Relaxed structures from a DFT study of interstitial Mo in HfO2 (Pca21)

They can include metastable forms and reference structures, such as a clean host or a free molecule. Learned potentials proposed many of the starting structures, and made any amorphous part.

A periodic cell (Hf64MoO128, charge +6), relaxed in r2SCAN:
193
Lattice="0 10.0601 10.1175 0 10.0601 -10.1175 -10.4923 10.0601 0" pbc="T T T"
O -1.597 10.703 -8.978
O -3.872 14.895 -8.835
O -6.511 15.308 -8.847
O -9.866 20.015 -8.766
O -7.249 17.976 -8.339
O -1.805 12.848 -8.114
Hf -3.265 11.252 -7.59
Mo -0.479 11.281 -7.601
Hf -5.513 13.981 -7.565
Hf -8.054 16.206 -7.645
Hf -10.458 18.52 -7.287
O -1.608 10.174 -6.527
O -9.645 20.415 -6.441
O -4.094 14.91 -6.309
O -1.452 15.226 -6.312
O -6.727 15.304 -6.306
O -6.762 20.177 -6.211
O -0.608 12.642 -6.107
O -8.855 17.6 -6.064
O -3.421 12.264 -5.801
O -6.001 12.933 -5.794
O -3.38 17.263 -5.773
O -6.042 17.871 -5.774
O -0.839 7.85 -5.609
O -8.625 22.415 -5.538
Hf -7.731 13.899 -5.051
Hf -2.555 13.945 -5.061
Hf -2.574 8.838 -4.983
Hf -5.184 11.275 -4.993
Hf -10.388 16.181 -4.99
Hf -5.107 16.251 -5.031
Hf -7.664 18.834 -4.883
Hf -10.365 21.505 -4.609
O -9.06 20.033 -3.854
O -1.25 5.222 -3.772
O -3.874 9.904 -3.774
O -6.485 10.24 -3.771
O -1.231 10.151 -3.849
O -9.128 14.887 -3.787
O -3.829 14.871 -3.788
O -1.262 15.246 -3.797
O -6.484 15.261 -3.779
O -3.844 19.919 -3.79
O -9.108 24.973 -3.762
O -6.433 20.252 -3.732
O -1.681 12.717 -3.555
O -4.502 12.287 -3.263
O -7.16 12.883 -3.285
O -9.733 17.313 -3.334
O -1.919 17.922 -3.284
O -7.112 22.969 -3.287
O -1.974 7.88 -3.204
O -4.548 17.236 -3.238
O -7.138 17.884 -3.206
O -9.695 22.362 -2.981
Hf -8.03 11.212 -2.557
Hf -0.223 3.842 -2.515
Hf -2.843 6.202 -2.508
Hf -0.206 8.847 -2.508
Hf -5.436 8.89 -2.525
Hf -2.829 11.232 -2.514
Hf -5.443 13.923 -2.497
Hf -0.212 13.995 -2.459
Hf -8.076 16.214 -2.488
Hf -2.816 16.273 -2.524
Hf -5.376 18.911 -2.472
Hf -7.958 21.306 -2.463
O -1.456 5.219 -1.266
O -4.053 9.886 -1.266
O -1.428 10.255 -1.301
O -9.325 14.907 -1.262
O -4.069 14.93 -1.263
O -6.688 15.286 -1.259
O -1.455 15.26 -1.267
O -9.286 19.918 -1.305
O -4.014 19.928 -1.261
O -9.289 24.941 -1.258
O -6.657 10.259 -1.246
O -6.646 20.28 -1.244
O -8.608 12.237 -0.753
O -3.377 12.255 -0.773
O -0.756 17.92 -0.752
O -6.005 22.942 -0.766
O -0.769 2.888 -0.693
O -3.396 7.209 -0.708
O -6.001 7.899 -0.71
O -0.758 7.894 -0.737
O -6.006 12.924 -0.735
O -0.771 12.914 -0.739
O -8.629 17.27 -0.734
O -3.348 17.292 -0.714
O -5.982 17.955 -0.687
O -3.372 22.3 -0.726
O -8.597 27.307 -0.717
O -8.556 22.236 -0.628
Hf -10.312 11.227 -0.301
Hf -5.148 21.256 -0.059
Hf -2.528 3.885 -0.041
Hf -5.096 6.197 0.009
Hf -7.655 8.842 -0.021
Hf -2.51 8.913 -0.002
Hf -5.134 11.238 0.014
Hf -7.723 13.945 -0.023
Hf -2.499 13.9 0.039
Hf -10.356 16.305 -0.009
Hf -5.102 16.284 0.01
Hf -2.447 18.898 0.026
Hf -7.756 18.959 0.002
Hf -10.355 21.288 -0.011
Hf -7.724 23.947 0.018
Hf -10.358 26.286 -0.043
O -1.304 5.252 1.241
O -1.29 10.264 1.235
O -3.933 9.865 1.265
O -6.599 10.306 1.334
O -9.115 14.946 1.264
O -3.864 14.927 1.267
O -6.49 15.341 1.258
O -1.246 15.292 1.264
O -9.16 19.911 1.25
O -3.991 19.866 1.263
O -6.54 20.342 1.27
O -9.121 24.905 1.26
O -7.167 13.025 1.742
O -4.661 22.389 1.697
O -9.759 27.212 1.686
O -4.622 7.196 1.832
O -1.983 7.905 1.801
O -4.565 12.27 1.755
O -9.668 12.403 1.8
O -1.964 12.932 1.833
O -9.854 17.243 1.833
O -4.538 17.278 1.818
O -7.232 17.963 1.805
O -9.859 22.278 1.816
O -1.807 18.022 1.855
O -7.223 23.014 1.853
Hf -0.174 4.157 2.51
Hf -2.88 6.261 2.539
Hf -5.506 8.885 2.543
Hf -0.231 8.911 2.518
Hf -2.859 11.235 2.524
Hf -0.211 13.909 2.54
Hf -5.412 13.98 2.475
Hf -2.821 16.281 2.525
Hf -5.532 18.92 2.529
Hf -8.113 21.299 2.527
Hf -8.062 16.301 2.555
Hf -7.727 11.574 2.94
O -4.122 9.873 3.797
O -1.477 10.259 3.786
O -9.324 14.95 3.833
O -4.068 14.9 3.795
O -6.663 15.25 3.801
O -1.452 15.305 3.807
O -9.356 19.943 3.79
O -4.192 19.978 3.821
O -6.751 20.319 3.811
O -9.301 25.05 3.799
O -6.172 12.676 4.068
O -0.756 7.881 4.323
O -3.417 12.251 4.331
O -3.388 17.279 4.313
O -6.018 17.93 4.326
O -0.742 12.945 4.367
O -8.612 17.267 4.359
O -8.643 22.314 4.355
Hf -2.483 8.891 5.05
Hf -5.079 11.201 5.106
Hf -2.497 13.91 5.062
Hf -10.356 16.325 5.113
Hf -5.101 16.277 5.056
Hf -7.75 18.953 5.063
Hf -10.372 21.294 5.068
Hf -7.706 14.036 5.153
O -1.246 10.235 6.318
O -3.865 14.909 6.334
O -6.459 15.295 6.344
O -9.114 19.931 6.32
O -4.547 12.235 6.845
O -4.554 17.293 6.838
O -1.947 12.918 6.873
O -9.802 17.245 6.888
O -7.185 17.959 6.888
O -9.838 22.242 6.965
Hf -0.204 8.857 7.56
Hf -2.823 11.236 7.583
Hf -5.424 13.917 7.609
Hf -8.032 16.286 7.627
O -1.389 10.223 8.831
O -9.23 19.859 8.85
O -4.048 14.89 8.876
O -6.657 15.276 8.868

A periodic cell (Hf32MoO64, charge +6), relaxed in r2SCAN:
97
Lattice="10.4923 0 0 5.2462 -10.0601 0 5.2462 0 -10.1175" pbc="T T T"
Hf 13.234 -6.182 -10.074
Hf 18.476 -6.126 -10.065
Hf 10.601 -3.897 -10.085
Hf 7.929 -1.25 -10.073
Hf 15.739 -8.925 -10.047
O 19.641 -9.891 -8.932
O 11.843 -5.215 -8.851
O 9.212 -4.855 -8.869
O 14.476 -4.88 -8.853
O 11.786 -0.246 -8.897
O 14.376 -9.92 -8.83
O 17.059 -5.271 -8.845
O 6.485 -0.247 -8.845
O 11.118 -7.89 -8.363
O 8.596 -7.227 -8.391
O 5.93 -2.878 -8.374
O 13.783 -2.195 -8.4
O 13.806 -7.232 -8.339
O 11.167 -2.866 -8.309
O 8.553 -2.201 -8.305
O 16.353 -7.98 -8.21
Hf 12.799 -8.895 -7.841
Hf 18.186 -8.923 -7.689
Hf 7.655 -3.891 -7.657
Hf 4.944 -1.25 -7.69
Hf 10.277 -6.187 -7.582
Hf 15.563 -6.24 -7.61
Hf 12.903 -3.847 -7.608
Hf 10.305 -1.219 -7.587
O 14.459 -9.621 -6.415
O 9.067 -4.798 -6.358
O 14.343 -4.845 -6.355
O 9.188 -9.838 -6.347
O 6.4 -5.303 -6.305
O 11.687 -5.162 -6.337
O 11.831 -0.259 -6.322
O 12.047 -10.05 -6.113
O 7.313 -7.798 -5.924
O 12.374 -7.693 -5.884
O 7.082 -2.986 -5.924
O 4.563 -2.201 -5.909
O 9.826 -7.116 -5.768
O 12.423 -2.857 -5.789
O 9.654 -2.118 -5.762
O 14.947 -7.366 -5.618
Hf 8.062 -6.098 -5.077
Hf 13.216 -5.921 -5.086
Hf 5.388 -3.892 -5.113
Hf 10.659 -3.785 -5.073
Hf 16.458 -8.868 -4.998
Hf 10.541 -8.794 -4.978
Mo 13.603 -8.848 -5.012
Hf 13.42 -1.22 -5.037
Hf 7.859 -1.613 -4.839
O 14.873 -9.954 -4.027
O 12.449 -9.793 -3.83
O 11.883 -5.161 -3.786
O 6.637 -5.114 -3.784
O 14.526 -4.925 -3.796
O 9.267 -4.787 -3.799
O 4.363 -0.003 -3.782
O 12.262 -0.043 -3.735
O 13.735 -7.473 -3.586
O 6.21 -2.53 -3.584
O 8.598 -7.239 -3.382
O 11.265 -2.773 -3.321
O 3.457 -2.323 -3.302
O 6.039 -7.816 -3.225
O 11.188 -7.82 -3.183
O 8.664 -2.203 -3.138
Hf 5.105 -6.18 -2.533
Hf 10.25 -6.184 -2.532
Hf 7.703 -3.889 -2.482
Hf 12.905 -3.849 -2.487
Hf 10.39 -1.206 -2.467
Hf 5.036 -1.312 -2.371
Hf 7.783 -8.743 -2.31
Hf 12.893 -8.613 -2.068
O 14.249 -9.953 -1.357
O 6.403 -5.238 -1.268
O 11.648 -5.246 -1.264
O 3.824 -4.881 -1.274
O 6.381 -0.084 -1.314
O 8.997 -9.988 -1.219
O 9.018 -4.862 -1.246
O 1.139 -0.14 -1.229
O 14.641 -7.413 -1.069
O 9.535 -7.351 -0.87
O 6.968 -2.793 -0.867
O 12.306 -2.87 -0.77
O 4.406 -2.261 -0.687
O 9.719 -2.196 -0.723
O 6.962 -7.83 -0.644
O 12.158 -7.791 -0.449
Hf 7.948 -1.202 -0.064
Hf 5.263 -8.905 -0.046
Hf 10.583 -3.88 0.001

A periodic cell (Hf64MoO128, charge +6), relaxed in r2SCAN:
193
Lattice="0 10.0601 10.1175 0 10.0601 -10.1175 -10.4923 10.0601 0" pbc="T T T"
O -6.446 15.274 -8.862
O -9.11 19.917 -8.889
O -1.265 10.211 -8.834
O -3.855 14.883 -8.84
O -1.9 12.882 -8.36
O -7.141 17.95 -8.343
Hf -0.154 8.893 -7.585
Hf -2.763 11.202 -7.645
Hf -5.368 13.941 -7.641
Hf -8.037 16.308 -7.608
O -6.588 15.305 -6.36
O -1.384 10.27 -6.316
O -4.032 14.892 -6.309
O -9.251 19.913 -6.333
O -3.228 12.333 -5.886
O -0.678 7.89 -5.795
O -8.533 17.246 -5.769
O -3.283 17.26 -5.765
O -5.921 17.96 -5.798
O -8.537 22.284 -5.777
O -0.675 12.959 -5.74
O -6.062 12.768 -5.62
Hf -2.377 8.855 -5.056
Hf -7.711 14.235 -5.092
Hf -5.013 16.327 -5.052
Hf -7.671 18.967 -5.067
Hf -10.281 21.304 -5.058
Hf -4.636 11.269 -5.031
Hf -2.384 13.99 -5.042
Hf -10.329 16.301 -5.035
O -6.214 10.168 -4.019
O -1.212 5.216 -3.796
O -3.662 9.94 -3.76
O -1.131 10.263 -3.769
O -9.05 14.95 -3.773
O -3.795 14.923 -3.78
O -6.426 15.213 -3.789
O -1.168 15.324 -3.775
O -9.03 19.949 -3.795
O -6.417 20.311 -3.805
O -7.264 12.637 -3.582
O -1.87 7.87 -3.271
O -4.46 12.279 -3.258
O -1.892 12.947 -3.271
O -4.507 17.276 -3.254
O -7.135 17.932 -3.268
O -9.764 17.279 -3.247
O -1.857 17.899 -3.246
O -9.749 22.324 -3.24
O -7.17 23.013 -3.222
Hf -0.212 3.892 -2.5
Hf -2.784 6.212 -2.534
Hf -5.308 8.849 -2.464
Hf -0.145 8.891 -2.526
Hf -2.692 11.287 -2.453
Hf -0.167 13.908 -2.527
Hf -5.325 13.959 -2.521
Hf -8.04 16.319 -2.478
Hf -2.779 16.264 -2.506
Hf -5.411 18.957 -2.534
Hf -8.021 21.302 -2.524
Hf -8.037 11.472 -2.044
O -1.432 5.222 -1.26
O -6.681 10.156 -1.336
O -9.282 14.889 -1.261
O -4.059 14.88 -1.255
O -6.624 15.255 -1.272
O -9.285 19.935 -1.268
O -4.067 19.922 -1.251
O -6.663 20.298 -1.272
O -9.269 24.953 -1.259
O -4.025 9.913 -1.247
O -1.411 10.23 -1.235
O -1.414 15.261 -1.247
O -1.473 20.258 -1.222
O -6.244 12.72 -1.038
O -0.782 2.838 -0.755
O -3.348 7.234 -0.76
O -0.75 12.873 -0.771
O -8.662 27.376 -0.81
O -5.932 7.884 -0.697
O -0.719 7.884 -0.711
O -3.403 12.291 -0.722
O -8.589 17.236 -0.705
O -3.354 17.241 -0.719
O -5.979 17.929 -0.744
O -0.762 17.889 -0.698
O -3.368 22.292 -0.719
O -5.963 22.98 -0.717
O -8.567 22.248 -0.629
O -8.725 12.321 -0.438
Hf -2.471 3.859 0.002
Hf -5.062 6.207 0.012
Hf -7.703 8.85 0.013
Hf -2.458 8.879 0.01
Hf -5.075 11.233 0.007
Hf -2.454 13.924 0.036
Hf -10.363 16.258 0.005
Hf -5.08 16.277 0.005
Hf -7.702 18.919 -0.03
Hf -2.526 18.916 0.041
Hf -10.371 21.274 -0.029
Hf -5.094 21.293 -0.002
Hf -7.683 23.968 0.009
Hf -10.325 26.281 0.036
Hf -10.452 11.246 0.08
Hf -7.697 14.013 0.063
O -6.477 10.256 1.217
O -1.25 5.213 1.27
O -3.855 9.886 1.255
O -1.237 10.254 1.285
O -9.114 14.879 1.265
O -3.834 14.926 1.267
O -6.456 15.271 1.257
O -1.206 15.275 1.272
O -9.153 19.862 1.26
O -3.887 19.916 1.27
O -6.511 20.288 1.25
O -9.075 24.965 1.269
O -4.507 7.209 1.811
O -1.902 7.895 1.816
O -4.537 12.257 1.757
O -7.138 12.917 1.782
O -1.899 12.924 1.809
O -9.803 17.241 1.793
O -4.552 17.278 1.81
O -7.157 17.935 1.788
O -1.917 17.937 1.824
O -9.806 22.3 1.783
O -4.546 22.279 1.823
O -7.143 23.001 1.827
O -9.763 27.332 1.787
O -9.847 12.169 1.915
Hf -8.106 21.298 2.243
Hf -0.178 3.828 2.545
Hf -2.804 6.198 2.53
Hf -0.222 8.835 2.51
Hf -5.399 8.913 2.521
Hf -8.045 11.23 2.519
Hf -2.792 11.24 2.529
Hf -0.184 13.947 2.529
Hf -8.045 16.228 2.478
Hf -2.792 16.267 2.545
Hf -5.433 18.891 2.531
Hf -5.412 13.908 2.568
O -6.577 20.585 3.701
O -1.389 5.252 3.792
O -3.986 9.863 3.791
O -6.625 10.259 3.763
O -1.353 10.293 3.834
O -9.275 14.864 3.787
O -4.038 14.917 3.799
O -6.662 15.293 3.79
O -1.412 15.293 3.792
O -3.97 19.892 3.795
O -9.277 25.02 3.789
O -9.007 20.172 3.972
O -8.641 17.195 4.19
O -0.67 7.916 4.303
O -3.325 12.258 4.299
O -0.692 12.966 4.335
O -3.358 17.285 4.325
O -8.635 22.53 4.262
O -5.94 12.931 4.357
O -6.08 17.997 4.367
Hf -10.337 16.229 5.001
Hf -2.413 8.886 5.075
Hf -5.046 11.237 5.058
Hf -7.695 13.913 5.068
Hf -2.476 13.943 5.052
Hf -5.063 16.265 5.055
Mo -7.466 21.355 5.112
Hf -0.001 11.339 5.184
Hf -7.86 18.519 5.33
O -3.757 9.894 6.328
O -3.837 14.918 6.318
O -9.089 15.005 6.326
O -6.448 15.307 6.332
O -8.628 20.375 6.279
O -1.081 10.158 6.386
O -9.526 17.625 6.566
O -1.887 12.845 6.778
O -4.492 17.3 6.821
O -4.532 12.241 6.868
O -7.053 17.902 7.009
O -9.801 22.349 6.965
Hf -2.814 11.252 7.637
Hf -5.406 13.912 7.589
Hf -0.232 8.802 7.747
Hf -8.006 16.188 7.653
O -9.336 20.053 8.805
O -4.038 14.913 8.856
O -6.653 15.284 8.869

A periodic cell (Hf32MoO64, charge +5, atomic moments summing to 0.9 μB), relaxed in r2SCAN:
97
Lattice="10.4923 0 0 5.2462 -10.0601 0 5.2462 0 -10.1175" pbc="T T T"
Hf 18.54 -6.263 -10.09
Hf 13.314 -6.222 -10.07
Hf 10.696 -3.861 -10.111
Hf 13.308 -1.232 -10.078
O 19.644 -9.611 -8.946
O 9.255 -4.828 -8.851
O 14.441 -9.865 -8.831
O 17.192 -5.307 -8.801
O 11.914 -5.173 -8.838
O 14.532 -4.84 -8.845
O 11.797 -0.28 -8.82
O 6.38 -0.029 -8.668
O 16.317 -7.852 -8.381
O 11.244 -7.69 -8.446
O 5.997 -2.985 -8.383
O 8.536 -2.201 -8.366
O 13.784 -7.162 -8.258
O 11.184 -2.877 -8.286
O 13.936 -2.151 -8.267
O 8.646 -7.316 -8.15
Hf 15.547 -6.148 -7.567
Hf 10.369 -5.951 -7.606
Hf 7.704 -3.896 -7.601
Hf 12.949 -3.818 -7.568
Hf 17.748 -8.905 -7.509
Mo 10.029 -8.844 -7.524
Hf 13.04 -8.841 -7.483
Hf 10.216 -1.238 -7.546
Hf 5.212 -1.591 -7.275
O 3.522 -0.025 -6.519
O 14.073 -10.025 -6.256
O 11.224 -9.846 -6.327
O 6.478 -5.157 -6.278
O 11.71 -5.201 -6.287
O 9.077 -4.939 -6.289
O 14.335 -4.827 -6.296
O 11.404 -0.104 -6.246
O 9.846 -7.507 -6.067
O 6.904 -2.558 -6.04
O 15.022 -7.245 -5.84
O 12.338 -2.822 -5.812
O 9.67 -2.325 -5.793
O 7.091 -7.865 -5.733
O 12.418 -7.841 -5.683
O 4.438 -2.282 -5.603
Hf 8.014 -6.217 -5.036
Hf 13.341 -6.207 -5.021
Hf 5.416 -3.94 -4.966
Hf 10.692 -3.882 -4.989
Hf 13.211 -1.234 -4.985
Hf 15.829 -8.817 -4.869
Hf 8.088 -1.306 -4.885
Hf 10.711 -8.668 -4.582
O 9.345 -9.985 -3.843
O 6.715 -5.276 -3.764
O 11.945 -5.267 -3.756
O 9.288 -4.909 -3.765
O 6.726 -0.124 -3.797
O 14.6 -9.995 -3.714
O 14.578 -4.886 -3.738
O 11.959 -0.183 -3.744
O 8.932 -7.436 -3.545
O 14.005 -7.339 -3.324
O 6.095 -2.85 -3.311
O 11.273 -2.9 -3.258
O 6.108 -7.881 -3.167
O 8.678 -2.28 -3.206
O 3.368 -2.213 -3.189
O 11.412 -7.83 -2.954
Hf 7.828 -8.939 -2.56
Hf 5.112 -6.224 -2.464
Hf 7.745 -3.921 -2.464
Hf 13.006 -3.897 -2.482
Hf 10.412 -1.271 -2.463
Hf 5.138 -1.234 -2.532
Hf 13.096 -8.938 -2.418
Hf 10.37 -6.153 -2.436
O 9.181 -9.902 -1.292
O 6.553 -0.26 -1.266
O 14.461 -9.948 -1.22
O 11.773 -5.282 -1.214
O 6.501 -5.239 -1.234
O 3.875 -4.897 -1.228
O 9.126 -4.885 -1.239
O 1.361 -0.272 -1.248
O 7.233 -7.906 -0.781
O 4.544 -7.256 -0.733
O 9.769 -7.241 -0.743
O 1.929 -2.896 -0.722
O 7.183 -2.88 -0.692
O 4.551 -2.197 -0.737
O 9.796 -2.231 -0.699
O 12.484 -7.988 -0.591
Hf 5.553 -8.919 -0.224
Hf 10.663 -8.944 -0.046
Hf 10.693 -3.905 -0.008
Hf 2.876 -1.24 -0.028

A periodic cell (Hf64MoO128, charge +5, atomic moments summing to 0.9 μB), relaxed in r2SCAN:
193
Lattice="0 10.0601 10.1175 0 10.0601 -10.1175 -10.4923 10.0601 0" pbc="T T T"
O -1.239 10.259 -8.883
O -6.455 15.287 -8.852
O -9.106 19.917 -8.863
O -3.831 14.914 -8.848
O -1.927 12.926 -8.293
O -7.189 17.949 -8.323
Hf -0.196 8.904 -7.598
Hf -2.82 11.235 -7.589
Hf -5.397 13.935 -7.589
Hf -8.031 16.299 -7.565
O -1.45 10.246 -6.337
O -4.035 14.914 -6.327
O -6.66 15.275 -6.323
O -9.331 19.944 -6.329
O -6.746 20.316 -6.298
O -0.734 7.867 -5.798
O -3.335 12.234 -5.779
O -5.968 12.864 -5.841
O -0.699 12.944 -5.758
O -8.598 17.27 -5.775
O -3.382 17.295 -5.823
O -5.999 17.925 -5.797
O -8.606 22.318 -5.77
Hf -2.459 8.894 -5.066
Hf -2.462 13.908 -5.058
Hf -5.087 16.267 -5.06
Hf -7.723 18.943 -5.054
Hf -10.338 21.297 -5.058
Hf -5.059 11.252 -5.011
Hf -7.661 13.947 -5.032
Hf -10.324 16.307 -5.015
O -1.241 5.191 -3.801
O -3.803 9.861 -3.78
O -1.207 10.234 -3.809
O -9.082 14.887 -3.788
O -3.831 14.909 -3.79
O -6.441 15.282 -3.785
O -1.214 15.274 -3.776
O -9.08 19.929 -3.808
O -3.842 19.965 -3.776
O -6.456 20.287 -3.763
O -9.079 24.946 -3.784
O -6.396 10.202 -3.749
O -1.895 7.865 -3.277
O -7.094 12.898 -3.276
O -1.907 12.912 -3.254
O -4.53 17.284 -3.274
O -7.115 22.935 -3.298
O -4.506 12.23 -3.245
O -9.776 17.232 -3.238
O -7.156 17.943 -3.238
O -1.939 17.943 -3.208
O -9.792 22.249 -3.18
O -9.641 12.316 -2.982
Hf -0.171 8.858 -2.566
Hf -7.994 21.27 -2.567
Hf -0.172 3.948 -2.465
Hf -2.792 6.216 -2.522
Hf -5.346 8.858 -2.487
Hf -2.776 11.23 -2.532
Hf -5.398 13.919 -2.523
Hf -0.184 13.898 -2.518
Hf -8.005 16.258 -2.518
Hf -2.808 16.262 -2.51
Hf -5.418 18.932 -2.506
Hf -7.913 11.244 -2.446
O -1.416 5.209 -1.271
O -3.984 9.858 -1.256
O -1.357 10.226 -1.29
O -9.254 14.887 -1.258
O -6.627 15.273 -1.257
O -1.421 15.271 -1.269
O -9.213 19.866 -1.293
O -4.017 19.943 -1.271
O -9.287 24.965 -1.26
O -6.603 10.215 -1.24
O -4.018 14.885 -1.246
O -6.642 20.316 -1.242
O -5.964 12.886 -0.757
O -8.551 22.304 -0.772
O -3.329 22.314 -0.769
O -0.726 2.857 -0.741
O -3.318 7.221 -0.719
O -5.953 7.875 -0.708
O -0.712 7.874 -0.749
O -3.324 12.221 -0.709
O -0.726 12.929 -0.724
O -8.562 17.25 -0.726
O -3.36 17.269 -0.712
O -5.975 17.959 -0.701
O -0.723 17.955 -0.741
O -5.964 22.984 -0.715
O -8.592 27.334 -0.74
O -8.516 12.176 -0.619
Hf -10.245 21.292 -0.275
Hf -2.457 3.846 0.037
Hf -5.077 6.206 0.019
Hf -2.428 8.84 0.007
Hf -7.711 8.894 0.007
Hf -10.315 11.228 -0.01
Hf -5.095 11.206 -0.038
Hf -7.69 13.895 0.019
Hf -2.486 13.926 -0.032
Hf -10.317 16.243 -0.034
Hf -5.07 16.262 0.002
Hf -7.678 18.921 0.004
Hf -2.47 18.971 -0.005
Hf -5.076 21.296 0
Hf -7.686 23.996 0.005
Hf -10.319 26.368 -0.023
O -1.285 10.529 1.147
O -1.271 15.331 1.23
O -1.208 5.225 1.259
O -3.888 9.83 1.274
O -6.484 10.267 1.275
O -9.085 14.871 1.261
O -3.837 14.893 1.282
O -6.477 15.309 1.267
O -3.875 19.924 1.263
O -6.5 20.349 1.306
O -9.079 25.026 1.256
O -9.274 20.132 1.383
O -4.628 12.308 1.729
O -9.739 17.204 1.691
O -9.721 22.531 1.671
O -4.518 7.221 1.8
O -1.8 7.92 1.825
O -9.821 12.225 1.812
O -7.192 12.955 1.847
O -4.582 17.258 1.827
O -7.195 17.974 1.787
O -1.951 17.965 1.799
O -4.541 22.314 1.775
O -7.174 23.014 1.813
O -9.82 27.314 1.817
O -1.831 12.833 1.921
Hf -0.175 3.852 2.537
Hf -2.807 6.203 2.527
Hf -5.487 8.863 2.537
Hf -8.078 11.242 2.529
Hf -5.474 13.977 2.541
Hf -0.161 14.213 2.472
Hf -8.031 16.239 2.479
Hf -2.85 16.32 2.537
Hf -5.453 18.945 2.545
Hf -3.171 11.254 2.573
Mo -0.42 11.314 2.584
Hf -7.912 21.372 2.624
Hf -0.046 8.489 2.839
O -1.666 10.06 3.583
O -1.421 5.23 3.799
O -4.217 9.938 3.833
O -4.071 14.914 3.809
O -9.267 14.985 3.798
O -1.44 15.204 3.796
O -6.696 15.321 3.814
O -4.107 19.95 3.801
O -9.708 20.341 3.75
O -9.317 24.999 3.81
O -6.785 20.231 3.851
O -0.652 12.617 4.024
O -8.827 17.603 4.067
O -3.4 12.266 4.34
O -5.973 12.943 4.318
O -3.359 17.268 4.338
O -6.005 17.902 4.344
O -8.569 22.354 4.42
O -0.821 7.792 4.5
Hf -2.555 8.852 5.11
Hf -5.171 11.279 5.132
Hf -7.695 13.905 5.059
Hf -2.534 13.947 5.066
Hf -10.344 16.17 5.128
Hf -5.086 16.259 5.081
Hf -7.635 18.87 5.204
Hf -10.309 21.508 5.527
O -1.187 10.157 6.26
O -3.808 14.876 6.333
O -6.45 15.261 6.344
O -9.023 20.037 6.287
O -1.644 12.726 6.579
O -9.71 17.297 6.8
O -4.469 12.285 6.87
O -4.519 17.241 6.871
O -7.113 17.893 6.885
Hf -0.172 8.843 7.604
Hf -2.793 11.228 7.594
Hf -5.414 13.92 7.625
Hf -8.031 16.221 7.627
O -1.393 10.256 8.812
O -9.252 19.918 8.82
O -4.036 14.925 8.857
O -6.663 15.27 8.865

A periodic cell (Hf32MoO64, charge +5, atomic moments summing to 0.9 μB), relaxed in r2SCAN:
97
Lattice="10.4923 0 0 5.2462 -10.0601 0 5.2462 0 -10.1175" pbc="T T T"
Hf 18.502 -6.241 -10.114
Hf 13.236 -6.142 -10.076
Hf 10.611 -3.89 -10.099
Hf 8.014 -1.27 -10.054
Hf 10.524 -8.934 -10.042
Hf 13.217 -1.252 -10.044
O 11.846 -5.249 -8.854
O 17.117 -5.212 -8.894
O 9.239 -4.881 -8.87
O 14.48 -4.843 -8.883
O 6.597 -0.228 -8.871
O 14.487 -9.875 -8.8
O 11.827 -0.213 -8.813
O 19.697 -9.895 -8.716
O 16.425 -7.827 -8.44
O 8.579 -7.245 -8.394
O 13.834 -7.227 -8.411
O 5.961 -2.847 -8.362
O 11.135 -7.927 -8.273
O 11.172 -2.834 -8.332
O 8.59 -2.171 -8.288
O 13.822 -2.208 -8.291
Hf 18.074 -8.864 -7.728
Hf 12.898 -8.899 -7.636
Hf 10.304 -6.238 -7.594
Hf 15.538 -6.17 -7.636
Hf 7.676 -3.851 -7.643
Hf 12.891 -3.88 -7.643
Hf 5.085 -1.242 -7.588
Hf 10.28 -1.165 -7.523
O 6.443 -5.15 -6.373
O 9.126 -4.747 -6.373
O 11.67 -5.242 -6.322
O 14.304 -4.78 -6.349
O 6.357 -0.183 -6.318
O 14.163 -9.89 -6.25
O 16.79 -9.823 -6.21
O 8.801 -9.846 -6.128
O 12.413 -7.831 -5.863
O 7.076 -7.556 -5.925
O 14.954 -7.136 -5.925
O 12.337 -2.882 -5.905
O 9.669 -7.29 -5.799
O 7.154 -2.874 -5.81
O 4.531 -2.177 -5.766
O 9.802 -2.136 -5.758
Hf 13.267 -6.135 -5.118
Hf 8.049 -5.903 -5.146
Hf 5.426 -3.873 -5.051
Hf 10.663 -3.838 -5.077
Hf 10.871 -8.835 -5.023
Hf 15.449 -8.759 -4.956
Hf 8.018 -1.265 -4.991
Hf 13.319 -1.594 -4.867
Mo 7.874 -8.82 -4.79
O 9.405 -9.864 -3.777
O 6.677 -5.207 -3.803
O 11.925 -5.186 -3.792
O 9.318 -4.904 -3.8
O 14.544 -4.918 -3.799
O 12.191 -0.104 -3.847
O 14.575 -10.009 -3.664
O 6.749 -0.153 -3.742
O 8.529 -7.409 -3.595
O 14.001 -7.431 -3.522
O 6.113 -7.936 -3.358
O 11.393 -2.697 -3.414
O 11.313 -7.821 -3.284
O 6.028 -2.827 -3.293
O 8.659 -2.3 -3.251
O 3.474 -2.315 -3.182
Hf 10.372 -6.203 -2.553
Hf 5.079 -6.258 -2.547
Hf 7.678 -3.872 -2.475
Hf 12.958 -3.941 -2.475
Hf 5.147 -1.21 -2.471
Hf 12.993 -8.896 -2.437
Hf 10.305 -1.277 -2.413
Hf 7.796 -8.729 -2.029
O 6.424 -5.263 -1.279
O 11.661 -5.26 -1.289
O 3.814 -4.935 -1.28
O 9.093 -4.921 -1.279
O 1.176 -0.11 -1.29
O 9.06 -10.024 -1.19
O 6.427 -0.206 -1.21
O 14.257 -9.959 -1.148
O 9.448 -7.473 -1.087
O 4.394 -7.349 -0.896
O 12.264 -7.862 -0.757
O 12.345 -2.873 -0.775
O 7.137 -2.911 -0.712
O 4.513 -2.246 -0.72
O 9.735 -2.232 -0.708
O 6.959 -7.808 -0.538
Hf 10.592 -8.933 0.001
Hf 10.637 -3.899 -0.002
